Computed properties of ZrTi3GaAl3 (Pm)

This crystal was built from Ti4GaAl3 (Pmmm; itself made from TiAl by substitution) by replacing 25% of the Ti by Zr in an ordered pattern.

How was it computed?
The DFT code relaxed the cell in PBE, with the DFT code's soft PAW datasets, plane waves to 420 eV, Gaussian smearing of 0.1 eV. A copy was also relaxed with the machine-learned potential MACE-MPA-0 and r2SCAN.

Computing times, on virtual CPUs of a shared Intel Xeon (Granite Rapids) server
Method | k-points | One run
PBE | 13×6×5 | 2.4 min on 1 CPU
r2SCAN | 13×6×5 | 3.3 min on 1 CPU
MACE-MPA-0 | n/a | under 1 s on 1 CPU
One run is the wall time to compute the 8-atom cell from scratch, at fixed geometry with those k-points, plus any analysis of its bands, orbitals and charges, which differs between methods.

The density of states is a broadened average over interpolated bands, and can be 20% or more from the value at the Fermi level itself.

Where are the atoms?
The crystal is monoclinic (Pm). Its primitive cell in POSCAR format:
ZrTi3GaAl3
1.0
0 2.8892 0
-0.0016 0 -5.7538
-8.1404 0 -0.0023
Al Zr Ti Ga
3 1 3 1
Direct
0 0.0064 0.9924
0 0.0097 0.5074
0 0.4937 0.9929
0.5 0.7494 0.2531
0.5 0.7493 0.7469
0.5 0.25 0.2514
0.5 0.2512 0.749
0 0.4902 0.507

What does the calculation predict?
Method | Formation energy (eV/atom) | Volume per atom (Å³) | Bulk modulus (GPa) | Density of states within 0.4 eV of E_F (states/eV per atom)
PBE | −0.416 | 16.92 | n/a | 0.83
MACE-MPA-0 | −0.417 | 16.77 | 117 | n/a
r2SCAN | −0.462 | 16.72 | n/a | 0.74

It has no band gap in PBE, and the states at the Fermi level are mainly Ti d.

What is known of its stability?
At 0 K, MACE-MPA-0 finds no imaginary vibration in a supercell of 64 atoms. Its PBE energy of mixing from Ti4GaAl3 and Zr4GaAl3 in the Pmmm structure is +19 meV/atom.